Relaxed structures: Ba3HfSn2O9

In Ba3HfSn2O9, one Ba atom in 9 (site 2 of 2) was replaced by Na or Sr. All runs used one cell of 45 atoms, in which the atoms and the lattice relaxed.

Ba3HfSn2O9 (P-3m1), relaxed in r2SCAN+D3(BJ):
{"group": "P-3m1", "cell": {"a": 5.846, "c": 7.161}, "sites": [["Ba", "1a", 0, 0, 0], ["Ba", "2d", "1/3", "2/3", 0.6695], ["Hf", "1b", 0, 0, 0.5], ["O", "3e", 0, 0.5, 0], ["O", "6i", 0.1671, 0.3343, 0.3326], ["Sn", "2d", "1/3", "2/3", 0.1669]]}

Ba3HfSn2O9 (P-3m1), relaxed in HISS:
{"group": "P-3m1", "cell": {"a": 5.823, "c": 7.134}, "sites": [["Ba", "1a", 0, 0, 0], ["Ba", "2d", "1/3", "2/3", 0.6698], ["Hf", "1b", 0, 0, 0.5], ["O", "3e", 0, 0.5, 0], ["O", "6i", 0.1676, 0.3353, 0.3318], ["Sn", "2d", "1/3", "2/3", 0.1664]]}

Na substituting for Ba (site 2 of 2) in Ba3HfSn2O9 (P-3m1), 1 in 9, spin-polarized, relaxed in r2SCAN:
{"group": "R3", "cell": {"a": 10.134, "c": 21.523}, "sites": [["Ba", "3a", 0, 0, 0.5559], ["Ba", "3a", 0, 0, 0.8897], ["Ba", "9b", 0, 0.668, 0.3329], ["Ba", "9b", 0.0007, 0.3339, 0.7774], ["Hf", "9b", 0.0002, 0.6706, 0.1671], ["Na", "3a", 0, 0, 0.2326], ["O", "9b", 0.0002, 0.4998, 0.2223], ["O", "9b", 0.0002, 0.167, 0.6666], ["O", "9b", 0.0002, 0.834, 0.444], ["O", "9b", 0.0003, 0.8314, 0.1088], ["O", "9b", 0.003, 0.501, 0.5556], ["O", "9b", 0.1659, 0.4991, 0.0003], ["O", "9b", 0.1666, 0.0001, 0.9997], ["O", "9b", 0.1666, 0.1661, 0.7775], ["O", "9b", 0.1676, 0.3367, 0.2223], ["Sn", "3a", 0, 0, 0.0565], ["Sn", "3a", 0, 0, 0.3881], ["Sn", "3a", 0, 0, 0.7224], ["Sn", "9b", 0.0015, 0.3347, 0.9438]]}

Na substituting for Ba (site 2 of 2) in Ba3HfSn2O9 (P-3m1), 1 in 9, spin-polarized, relaxed in PBEsol:
{"group": "R3", "cell": {"a": 10.106, "c": 21.462}, "sites": [["Ba", "3a", 0, 0, 0.556], ["Ba", "3a", 0, 0, 0.8899], ["Ba", "9b", 0.0006, 0.3338, 0.7773], ["Ba", "9b", 0.0013, 0.6667, 0.9996], ["Hf", "9b", 0.0002, 0.6701, 0.167], ["Na", "3a", 0, 0, 0.2313], ["O", "9b", 0.0002, 0.5001, 0.2221], ["O", "9b", 0.0004, 0.8307, 0.1087], ["O", "9b", 0.0007, 0.834, 0.4443], ["O", "9b", 0.0009, 0.1673, 0.6667], ["O", "9b", 0.0038, 0.5018, 0.5555], ["O", "9b", 0.1651, 0.4982, 0.0008], ["O", "9b", 0.1666, 0.0005, 0.9996], ["O", "9b", 0.1671, 0.6677, 0.4443], ["O", "9b", 0.1684, 0.3375, 0.2222], ["Sn", "3a", 0, 0, 0.0566], ["Sn", "3a", 0, 0, 0.3884], ["Sn", "3a", 0, 0, 0.7226], ["Sn", "9b", 0.0014, 0.3345, 0.9436]]}

Na substituting for Ba (site 2 of 2) in Ba3HfSn2O9 (P-3m1), 1 in 9, spin-polarized, relaxed in r2SCAN+D3(BJ):
{"group": "R3", "cell": {"a": 10.107, "c": 21.465}, "sites": [["Ba", "3a", 0, 0, 0.5559], ["Ba", "3a", 0, 0, 0.8897], ["Ba", "9b", 0, 0.668, 0.3329], ["Ba", "9b", 0.0007, 0.3339, 0.7775], ["Hf", "9b", 0.0002, 0.6706, 0.1671], ["Na", "3a", 0, 0, 0.232], ["O", "9b", 0.0002, 0.4998, 0.2223], ["O", "9b", 0.0002, 0.167, 0.6666], ["O", "9b", 0.0003, 0.8341, 0.444], ["O", "9b", 0.0003, 0.8316, 0.1089], ["O", "9b", 0.0029, 0.5009, 0.5556], ["O", "9b", 0.1659, 0.499, 0.0003], ["O", "9b", 0.1666, 0.1661, 0.7775], ["O", "9b", 0.1666, 0.0001, 0.9997], ["O", "9b", 0.1675, 0.3366, 0.2223], ["Sn", "3a", 0, 0, 0.0565], ["Sn", "3a", 0, 0, 0.3881], ["Sn", "3a", 0, 0, 0.7224], ["Sn", "9b", 0.0015, 0.3347, 0.9439]]}

Sr substituting for Ba (site 2 of 2) in Ba3HfSn2O9 (P-3m1), 1 in 9, relaxed in r2SCAN:
{"group": "R3", "cell": {"a": 10.135, "c": 21.507}, "sites": [["Ba", "3a", 0, 0, 0.2231], ["Ba", "3a", 0, 0, 0.5566], ["Ba", "9b", 0, 0.6671, 0.9999], ["Ba", "9b", 0.0002, 0.3335, 0.4438], ["Hf", "9b", 0.0015, 0.6667, 0.5001], ["O", "9b", 0.0001, 0.4997, 0.8892], ["O", "9b", 0.0003, 0.1642, 0.9982], ["O", "9b", 0.0011, 0.1675, 0.6669], ["O", "9b", 0.0012, 0.8343, 0.4444], ["O", "9b", 0.0028, 0.5008, 0.5557], ["O", "9b", 0.1649, 0.1646, 0.7785], ["O", "9b", 0.167, 0.1661, 0.1106], ["O", "9b", 0.1672, 0.4992, 0], ["O", "9b", 0.1675, 0.3363, 0.5558], ["Sn", "3a", 0, 0, 0.0553], ["Sn", "3a", 0, 0, 0.3891], ["Sn", "3a", 0, 0, 0.7228], ["Sn", "9b", 0, 0.3327, 0.9443], ["Sr", "3a", 0, 0, 0.8916]]}

Sr substituting for Ba (site 2 of 2) in Ba3HfSn2O9 (P-3m1), 1 in 9, relaxed in PBEsol:
{"group": "R3", "cell": {"a": 10.105, "c": 21.445}, "sites": [["Ba", "3a", 0, 0, 0.2233], ["Ba", "3a", 0, 0, 0.5567], ["Ba", "9b", 0, 0.6673, 0.9999], ["Ba", "9b", 0.0005, 0.3337, 0.4437], ["Hf", "9b", 0.0014, 0.6667, 0.5001], ["O", "9b", 0.0001, 0.5002, 0.8891], ["O", "9b", 0.0003, 0.1639, 0.9979], ["O", "9b", 0.0011, 0.8339, 0.4446], ["O", "9b", 0.0012, 0.1676, 0.6669], ["O", "9b", 0.0024, 0.5008, 0.5555], ["O", "9b", 0.1655, 0.1652, 0.7784], ["O", "9b", 0.1668, 0.6675, 0.7774], ["O", "9b", 0.1673, 0.4991, 0], ["O", "9b", 0.1677, 0.336, 0.5556], ["Sn", "3a", 0, 0, 0.0556], ["Sn", "3a", 0, 0, 0.3893], ["Sn", "3a", 0, 0, 0.7229], ["Sn", "9b", 0, 0.3329, 0.9441], ["Sr", "3a", 0, 0, 0.8925]]}

Sr substituting for Ba (site 2 of 2) in Ba3HfSn2O9 (P-3m1), 1 in 9, relaxed in r2SCAN+D3(BJ):
{"group": "R3", "cell": {"a": 10.108, "c": 21.448}, "sites": [["Ba", "3a", 0, 0, 0.5563], ["Ba", "3a", 0, 0, 0.8899], ["Ba", "9b", 0, 0.6671, 0.3332], ["Ba", "9b", 0.0002, 0.3335, 0.7771], ["Hf", "9b", 0.0015, 0.6667, 0.8335], ["O", "9b", 0, 0.4997, 0.2226], ["O", "9b", 0.0003, 0.1642, 0.3315], ["O", "9b", 0.0011, 0.1675, 0.0002], ["O", "9b", 0.0012, 0.8343, 0.7777], ["O", "9b", 0.0029, 0.5007, 0.889], ["O", "9b", 0.1648, 0.1645, 0.1118], ["O", "9b", 0.1669, 0.166, 0.4439], ["O", "9b", 0.1672, 0.4992, 0.3333], ["O", "9b", 0.1675, 0.3363, 0.8892], ["Sn", "3a", 0, 0, 0.0561], ["Sn", "3a", 0, 0, 0.3885], ["Sn", "3a", 0, 0, 0.7224], ["Sn", "9b", 0, 0.3327, 0.2777], ["Sr", "3a", 0, 0, 0.2247]]}

Sr substituting for Ba (site 2 of 2) in Ba3HfSn2O9 (P-3m1), 1 in 9, relaxed in HSE06:
{"group": "R3", "cell": {"a": 10.118, "c": 21.472}, "sites": [["Ba", "3a", 0, 0, 0.5566], ["Ba", "3a", 0, 0, 0.8901], ["Ba", "9b", 0, 0.6672, 0.3332], ["Ba", "9b", 0.0004, 0.3336, 0.777], ["Hf", "9b", 0.0015, 0.6667, 0.8334], ["O", "9b", 0.0001, 0.4996, 0.2226], ["O", "9b", 0.0003, 0.1642, 0.3315], ["O", "9b", 0.0011, 0.1675, 0.0002], ["O", "9b", 0.0012, 0.8345, 0.7776], ["O", "9b", 0.0026, 0.5005, 0.8891], ["O", "9b", 0.1649, 0.1646, 0.1116], ["O", "9b", 0.1668, 0.1659, 0.4438], ["O", "9b", 0.1672, 0.4992, 0.3333], ["O", "9b", 0.1673, 0.3361, 0.8892], ["Sn", "3a", 0, 0, 0.0561], ["Sn", "3a", 0, 0, 0.3886], ["Sn", "3a", 0, 0, 0.7224], ["Sn", "9b", 0, 0.3328, 0.2776], ["Sr", "3a", 0, 0, 0.2255]]}

Sr substituting for Ba (site 2 of 2) in Ba3HfSn2O9 (P-3m1), 1 in 9, relaxed in HISS:
{"group": "R3", "cell": {"a": 10.068, "c": 21.367}, "sites": [["Ba", "3a", 0, 0, 0.2231], ["Ba", "3a", 0, 0, 0.5566], ["Ba", "9b", 0, 0.6671, 0.9999], ["Ba", "9b", 0.0003, 0.3336, 0.4437], ["Hf", "9b", 0.0014, 0.6667, 0.5001], ["O", "9b", 0, 0.4991, 0.8895], ["O", "9b", 0.0003, 0.1645, 0.9984], ["O", "9b", 0.001, 0.1674, 0.6668], ["O", "9b", 0.0011, 0.8348, 0.4441], ["O", "9b", 0.0027, 0.5002, 0.556], ["O", "9b", 0.1645, 0.1642, 0.7781], ["O", "9b", 0.1664, 0.1655, 0.1103], ["O", "9b", 0.167, 0.3362, 0.5561], ["O", "9b", 0.1672, 0.4993, 0.9999], ["Sn", "3a", 0, 0, 0.0551], ["Sn", "3a", 0, 0, 0.3889], ["Sn", "3a", 0, 0, 0.7225], ["Sn", "9b", 0, 0.3327, 0.9445], ["Sr", "3a", 0, 0, 0.8917]]}
